Relaxed structures: W2SeTe3

In a sheet of W2SeTe3, one Te atom in 18 (site 1 of 3) was replaced by Cl, As or Sb. All runs used one cell of 36 atoms, in which the atoms and the in-plane lattice relaxed.

Cl substituting for Te (site 1 of 3) in a sheet of W2SeTe3, 1 in 18, relaxed in r2SCAN:
36
Lattice="0 -12.1141 0 10.4739 6.057 0 0 0 16.7331" pbc="T T F"
Te 5.193 -7.057 6.532
Te 8.727 -7.043 6.523
Te 1.746 -0.966 6.534
Te 5.238 -0.986 6.523
Te 8.772 -1 6.532
Se 0.019 -10.047 6.729
Se 3.473 -10.047 6.729
Se 0.031 -4.069 6.733
Se 3.461 -4.069 6.733
Se 6.966 -4.044 6.727
Se 6.999 2.013 6.727
Cl 1.746 -7.05 6.894
W 1.746 -10.99 8.336
W 5.21 -4.995 8.331
W 8.741 -4.955 8.313
W 0.004 -2.09 8.307
W 3.487 -2.09 8.307
W 6.999 -2.072 8.307
W 5.225 1.102 8.313
W 8.755 1.062 8.331
W 6.966 3.985 8.307
W 0.029 -8.113 8.365
W 3.462 -8.113 8.365
W 1.746 -5.005 8.375
Te 5.24 -7.056 10.111
Te 8.728 -7.044 10.072
Te 1.746 -0.986 10.077
Te 5.237 -0.987 10.072
Te 8.725 -0.999 10.111
Te 3.502 -10.083 10.204
Te 1.746 -7.048 10.196
Te 0.004 -4.03 10.201
Te 3.487 -4.03 10.201
Te 6.979 -4.035 10.175
Te 10.463 -4.026 10.204
Te 6.986 2.022 10.175

Cl substituting for Te (site 1 of 3) in a sheet of W2SeTe3, 1 in 18, relaxed in PBEsol:
36
Lattice="0 -11.894 0 10.2724 5.947 0 0 0 16.7331" pbc="T T F"
Te 5.095 -6.929 6.514
Te 8.557 -6.91 6.514
Te 5.139 -0.963 6.514
Te 8.602 -0.982 6.514
Te 1.712 -0.945 6.525
Se 0.019 -9.865 6.695
Se 3.405 -9.865 6.695
Se 0.028 -3.997 6.702
Se 3.396 -3.997 6.702
Se 6.832 -3.972 6.697
Se 6.864 1.975 6.697
Cl 1.712 -6.922 6.908
W 1.712 -10.779 8.333
W 5.113 -4.9 8.327
W 8.577 -4.849 8.31
W 0.003 -2.065 8.308
W 3.421 -2.065 8.308
W 6.87 -2.045 8.308
W 8.583 1.047 8.327
W 5.12 1.098 8.31
W 6.827 3.902 8.308
W 0.03 -7.975 8.362
W 3.395 -7.975 8.362
W 1.712 -4.917 8.365
Te 5.139 -6.925 10.132
Te 8.558 -6.912 10.088
Te 1.712 -0.967 10.092
Te 5.138 -0.965 10.088
Te 8.558 -0.978 10.132
Te 3.43 -9.898 10.234
Te 1.712 -6.922 10.22
Te 0.002 -3.962 10.222
Te 3.422 -3.962 10.222
Te 6.847 -3.962 10.202
Te 10.266 -3.951 10.234
Te 6.849 1.985 10.202

As substituting for Te (site 1 of 3) in a sheet of W2SeTe3, 1 in 18, relaxed in r2SCAN:
36
Lattice="0 -12.0781 0 10.454 6.0391 0 0 0 16.7331" pbc="T T F"
Te 5.165 -7.032 6.536
Te 8.71 -7.025 6.505
Te 1.742 -0.979 6.519
Te 5.229 -0.986 6.505
Te 8.774 -0.993 6.536
Se 0.015 -10.022 6.74
Se 3.469 -10.022 6.74
As 1.742 -7.018 6.717
Se 0.035 -4.057 6.741
Se 3.45 -4.057 6.741
Se 6.969 -4.022 6.718
Se 6.969 2.017 6.718
W 1.742 -10.998 8.34
W 5.226 -4.96 8.332
W 8.71 -4.971 8.329
W 3.486 -2.059 8.319
W 6.969 -2.054 8.314
W 5.228 1.068 8.329
W 8.713 1.079 8.332
W 6.969 3.985 8.314
W 10.453 3.98 8.319
W 0.082 -8.064 8.356
W 3.403 -8.064 8.356
W 1.742 -5.043 8.373
Te 5.222 -7.027 10.103
Te 8.71 -7.031 10.107
Te 1.742 -0.992 10.106
Te 5.229 -0.992 10.107
Te 8.717 -0.988 10.103
Te 1.742 -7.031 10.232
Te 3.488 -4.018 10.201
Te 6.973 -4.017 10.19
Te 10.451 -4.025 10.204
Te 3.487 2.015 10.204
Te 6.966 2.022 10.19
Te 10.451 2.021 10.201

As substituting for Te (site 1 of 3) in a sheet of W2SeTe3, 1 in 18, relaxed in PBEsol:
36
Lattice="0 -11.8735 0 10.2791 5.9367 0 0 0 16.7331" pbc="T T F"
Te 5.077 -6.916 6.522
Te 8.564 -6.906 6.49
Te 1.713 -0.96 6.507
Te 5.142 -0.969 6.49
Te 8.629 -0.979 6.522
Se 0.016 -9.849 6.724
Se 3.41 -9.849 6.724
As 1.713 -6.899 6.681
Se 0.038 -3.988 6.725
Se 3.388 -3.988 6.725
Se 6.848 -3.956 6.707
Se 6.857 1.98 6.707
W 1.713 -10.813 8.337
W 5.13 -4.883 8.331
W 8.569 -4.89 8.326
W 3.43 -2.02 8.321
W 6.853 -2.013 8.315
W 5.137 1.047 8.326
W 8.575 1.053 8.331
W 6.852 3.924 8.315
W 10.276 3.916 8.321
W 0.08 -7.921 8.357
W 3.346 -7.921 8.357
W 1.713 -4.965 8.368
Te 5.135 -6.911 10.126
Te 8.564 -6.91 10.129
Te 1.713 -0.974 10.126
Te 5.141 -0.973 10.129
Te 8.57 -0.974 10.126
Te 3.43 -9.891 10.216
Te 1.713 -6.912 10.248
Te 6.854 -3.95 10.199
Te 10.275 -3.954 10.216
Te 0 -3.948 10.214
Te 3.427 -3.948 10.214
Te 6.852 1.987 10.199

Sb substituting for Te (site 1 of 3) in a sheet of W2SeTe3, 1 in 18, relaxed in r2SCAN:
36
Lattice="0 -12.1028 0 10.4747 6.0514 0 0 0 16.7331" pbc="T T F"
Sb 1.746 -7.031 6.448
Te 5.203 -7.043 6.541
Te 8.727 -7.039 6.525
Te 1.746 -0.983 6.536
Te 5.239 -0.988 6.525
Te 8.763 -0.992 6.541
Se 0.009 -10.065 6.743
Se 3.483 -10.065 6.743
Se 0.017 -4.043 6.745
Se 3.475 -4.043 6.745
Se 6.984 -4.031 6.739
Se 6.982 2.021 6.739
W 1.746 -11.022 8.348
W 0.041 -8.104 8.349
W 3.451 -8.104 8.349
W 5.233 -4.973 8.344
W 8.733 -4.981 8.343
W 3.496 -2.06 8.335
W 6.983 -2.057 8.331
W 5.233 1.07 8.343
W 8.733 1.079 8.344
W 6.983 3.994 8.331
W 10.47 3.991 8.335
W 1.746 -5.01 8.36
Te 5.233 -7.043 10.115
Te 8.726 -7.043 10.122
Te 1.746 -0.992 10.116
Te 5.24 -0.992 10.122
Te 8.734 -0.991 10.115
Te 1.746 -7.044 10.158
Te 3.494 -4.026 10.209
Te 6.984 -4.028 10.2
Te 10.473 -4.032 10.212
Te 3.493 2.019 10.212
Te 6.982 2.023 10.2
Te 10.473 2.025 10.209

Sb substituting for Te (site 1 of 3) in a sheet of W2SeTe3, 1 in 18, relaxed in PBEsol:
36
Lattice="0 -11.8906 0 10.2869 5.9453 0 0 0 16.7331" pbc="T T F"
Sb 1.714 -6.907 6.405
Te 5.104 -6.925 6.521
Te 8.57 -6.917 6.506
Te 1.714 -0.96 6.52
Te 5.146 -0.972 6.506
Te 8.612 -0.98 6.521
Se 0.009 -9.881 6.731
Se 3.42 -9.881 6.731
Se 0.024 -3.974 6.731
Se 3.405 -3.974 6.731
Se 6.85 -3.963 6.728
Se 6.866 1.982 6.728
W 1.714 -10.828 8.343
W 5.125 -4.903 8.341
W 8.576 -4.902 8.337
W 3.433 -2.018 8.335
W 6.861 -2.011 8.331
W 5.139 1.043 8.337
W 8.591 1.043 8.341
W 6.855 3.934 8.331
W 10.282 3.928 8.335
W 0.051 -7.944 8.354
W 3.378 -7.944 8.354
W 1.714 -4.944 8.359
Te 5.138 -6.925 10.143
Te 8.57 -6.92 10.146
Te 1.714 -0.97 10.137
Te 5.146 -0.974 10.146
Te 8.578 -0.98 10.143
Te 3.435 -9.902 10.222
Te 1.714 -6.92 10.199
Te 0.003 -3.953 10.221
Te 3.426 -3.953 10.221
Te 6.854 -3.959 10.205
Te 10.281 -3.957 10.222
Te 6.862 1.986 10.205
